Relaxed structures: Al3PAs2

In Al3PAs2, every P atom was replaced by N or Sb. Each began in the structure of Al3PAs2, and the atoms and the lattice relaxed within its symmetry.

Al3NAs2 (P3m1), unstable to distortion according to a learned potential, relaxed in PBE (GPAW):
{"group": "P3m1", "cell": {"a": 3.753, "c": 9.289}, "sites": [["Al", "1a", 0, 0, 0.0418], ["Al", "1b", "1/3", "2/3", 0.2985], ["Al", "1c", "2/3", "1/3", 0.6683], ["As", "1b", "1/3", "2/3", 0.5623], ["As", "1c", "2/3", "1/3", 0.9324], ["N", "1a", 0, 0, 0.2467]]}
